Na2Li2ZrS4 (C2/m)

This crystal was built from Na2Li2ZrO4 (C2/m) by replacing O by S.

VASP relaxed the cell in HSE06, with PBE PAW potentials (Li_sv, Na_pv, S, Zr_sv), a 520 eV cutoff, Gaussian smearing of 0.02 eV, 25% exact exchange screened at 0.2 1/Å, and energies, forces and stresses corrected to twice the k-points along each axis by r2SCAN's change. That geometry also served for mBJ (VASP). A copy was also relaxed with r2SCAN (VASP) and PBEsol (VASP).

Computing times, on virtual CPUs of a shared Intel Xeon server
Method | k-points | One run
HSE06 (VASP) | 4×4×4 | 16 min on 16 CPUs
PBEsol (VASP) | 8×8×8 | 5.1 min on 2 CPUs
r2SCAN (VASP) | 8×8×8 | 5.6 min on 8 CPUs
mBJ (VASP) | 8×8×8 | 28 min on 4 CPUs
TASK (VASP) | 8×8×8 | 8.8 min on 4 CPUs
One run is the wall time to compute the 9-atom cell from scratch, at fixed geometry with those k-points, plus any analysis of its bands, orbitals and charges, which differs between methods. Semilocal runs correct the energies, forces and stresses of HSE06 (VASP) for a coarse k-mesh, and a single run's time leaves them out.

The formation energy's elemental references include the S8 molecule. The HSE06 k-mesh is coarse, which can put its gap about 0.1 eV off.

The crystal is monoclinic (C2/m). Its primitive cell in POSCAR format:
Na2Li2ZrS4
1.0
0 -3.8334 0
-6.6527 1.9167 0.2125
-0.6554 1.9167 -7.3841
Li S Na Zr
2 4 2 1
Direct
0.6629 0.9531 0.3728
0.3371 0.0469 0.6272
0.7683 0.8435 0.6931
0.2317 0.1565 0.3069
0.5647 0.2421 0.8872
0.4353 0.7579 0.1128
0.8284 0.4439 0.213
0.1716 0.5561 0.787
0 0 0

Na has 5 S at 2.77 to 2.90 Å; Zr has 6 S at 2.56 to 2.61 Å.

Property | HSE06 | r2SCAN | mBJ | PBEsol
Band gap (eV) | 2.27 | 1.66 | 2.06 | 1.26
Formation energy (eV/atom) | −1.515 | −1.621 | n/a | −1.401
Volume per atom (Å³) | 20.98 | 20.87 | n/a | 20.56

In HSE06 the valence edge is mainly S p; the conduction edge is mainly Zr d. The machine-learned potential MACE-MPA-0+D3(BJ) has no result, as it relaxes the crystal to another structure.